Relaxed structures: NaAlAsO4F

One point defect at a time was put into NaAlAsO4F: F vacancy; He interstitial. The perfect cell has 32 atoms. Its lattice was held, and the atoms relaxed.

NaAlAsO4F (C2/c), relaxed in r2SCAN (VASP):
{"group": "C2/c", "cell": {"a": 6.568, "b": 8.505, "c": 7.001, "beta": 115.46}, "sites": [["Al", "4a", 0, 0, 0], ["As", "4e", 0, 0.3142, 0.25], ["F", "4e", 0, 0.0659, 0.75], ["Na", "4e", 0, 0.3287, 0.75], ["O", "8f", 0.1032, 0.2025, 0.1107], ["O", "8f", 0.1999, 0.4367, 0.4168]]}

NaAlAsO4F (C2/c), relaxed in PBEsol (VASP):
{"group": "C2/c", "cell": {"a": 6.601, "b": 8.545, "c": 7.043, "beta": 115.63}, "sites": [["Al", "4a", 0, 0, 0], ["As", "4e", 0, 0.3124, 0.25], ["F", "4e", 0, 0.0661, 0.75], ["Na", "4e", 0, 0.3299, 0.75], ["O", "8f", 0.1052, 0.2013, 0.1109], ["O", "8f", 0.2002, 0.4356, 0.4182]]}

A neutral F vacancy in NaAlAsO4F (C2/c), 32-atom cell, spin-polarized, relaxed in r2SCAN (VASP):
31
Lattice="-6.5683 0 0.0048 0.2793 -4.2524 6.3205 0.2793 4.2524 6.3205" pbc="T T T"
F -0.743 -0.554 1.57
O -3.227 -0.528 2.632
Al -1.503 0.005 3.154
O -6.348 0.531 3.687
O -1.165 -1.72 3.848
O -4.44 2.524 3.869
As -2.254 -2.665 4.742
Na -5.538 -1.506 4.745
F -2.254 0.563 4.742
As -5.538 1.569 4.745
Na -2.254 2.797 4.742
O -3.342 -1.72 5.636
O -0.067 2.524 5.615
O -1.417 -3.713 5.768
O -4.728 0.531 5.803
Al -3.004 0.005 6.33
O -4.558 3.719 6.82
O -1.281 -0.528 6.852
O -5.935 -2.519 6.989
O -2.663 1.719 7.038
Na -3.757 -2.793 7.899
As -0.462 -1.576 7.897
F -3.764 -0.554 7.914
Na -0.471 1.459 7.905
As -3.766 2.677 7.908
O -1.565 -2.533 8.767
O -4.862 1.733 8.821
O 0.33 -0.534 8.985
Al -4.517 -0.005 9.5
O -2.811 0.54 10.037
Al -6 -0.005 12.63

A neutral F vacancy in NaAlAsO4F (C2/c), 32-atom cell, spin-polarized, relaxed in PBEsol (VASP) (doubtful):
31
Lattice="-6.6006 0 0.0165 0.2694 -4.2726 6.349 0.2694 4.2726 6.349" pbc="T T T"
Al -0.042 -0.036 0.086
F -0.769 -0.595 1.625
O -3.263 -0.524 2.656
Al -1.539 0.018 3.188
O -6.39 0.563 3.705
O -1.164 -1.712 3.881
O -4.451 2.578 3.911
As -2.273 -2.665 4.768
Na -5.573 -1.459 4.776
F -2.273 0.586 4.768
As -5.573 1.611 4.776
Na -2.273 2.824 4.768
O -0.095 2.578 5.625
O -3.383 -1.712 5.655
O -1.429 -3.738 5.793
O -4.757 0.563 5.847
Al -3.007 0.018 6.347
O -4.618 3.74 6.811
O -1.284 -0.524 6.88
O -5.963 -2.567 6.975
O -2.663 1.713 7.085
Na -3.771 -2.841 7.885
As -0.46 -1.599 7.938
F -3.778 -0.595 7.911
As -3.817 2.673 7.947
Na -0.506 1.431 8
O -1.614 -2.56 8.8
O -4.914 1.706 8.927
O 0.341 -0.533 9.074
Al -4.505 -0.036 9.45
O -2.848 0.534 10.092

A neutral He interstitial in NaAlAsO4F (C2/c), 32-atom cell, relaxed in r2SCAN (VASP):
33
Lattice="-6.5683 0 0.0048 0.2793 -4.2524 6.3205 0.2793 4.2524 6.3205" pbc="T T T"
F -0.671 -0.658 1.591
O -3.178 -0.573 2.607
Al -1.455 -0.069 3.155
O -6.314 0.403 3.731
O -1.157 -1.825 3.846
O -4.457 2.423 3.843
Na -5.511 -1.583 4.734
F -2.231 0.518 4.721
As -2.238 -2.745 4.775
As -5.519 1.471 4.765
Na -2.5 2.726 5.046
O -3.343 -1.776 5.617
O -0.045 2.405 5.664
O -4.662 0.478 5.828
O -1.437 -3.757 5.874
Al -2.941 -0.086 6.315
Al -6.253 4.133 6.311
O -1.208 -0.667 6.728
O -4.488 3.579 6.781
O -5.849 -2.672 6.951
O -2.584 1.617 7.079
As -0.379 -1.691 7.788
Na -3.676 -2.866 7.877
F -3.58 -0.642 7.929
Na -0.392 1.362 7.867
As -3.7 2.593 7.915
O -1.453 -2.608 8.726
O -6.037 -0.591 8.673
O -4.792 1.663 8.809
Al -4.453 -0.096 9.45
O -2.812 0.45 10.102
He -0.863 -0.774 10.239
F -5.328 0.406 10.995

A neutral He interstitial in NaAlAsO4F (C2/c), 32-atom cell, relaxed in PBEsol (VASP):
33
Lattice="-6.6006 0 0.0165 0.2694 -4.2726 6.349 0.2694 4.2726 6.349" pbc="T T T"
F -0.678 -0.663 1.6
O -3.2 -0.584 2.628
Al -1.469 -0.072 3.174
O -6.348 0.41 3.755
O -1.16 -1.825 3.866
O -4.474 2.441 3.871
F -2.255 0.517 4.746
As -2.259 -2.743 4.804
Na -5.55 -1.58 4.766
As -5.555 1.492 4.799
Na -2.507 2.745 5.069
O -3.387 -1.777 5.649
O -0.073 2.426 5.684
O -1.455 -3.764 5.916
O -4.701 0.489 5.878
Al -2.969 -0.089 6.351
Al -6.296 4.151 6.35
O -1.228 -0.685 6.749
O -4.525 3.583 6.812
O -5.878 -2.698 6.997
O -2.598 1.614 7.112
As -0.397 -1.716 7.824
Na -3.711 -2.891 7.923
Na -0.403 1.36 7.898
F -3.607 -0.648 7.976
As -3.732 2.589 7.955
O -6.08 -0.599 8.719
O -1.486 -2.626 8.779
O -4.84 1.661 8.859
Al -4.491 -0.098 9.503
O -2.842 0.458 10.149
He -0.877 -0.739 10.277
F -5.376 0.409 11.054
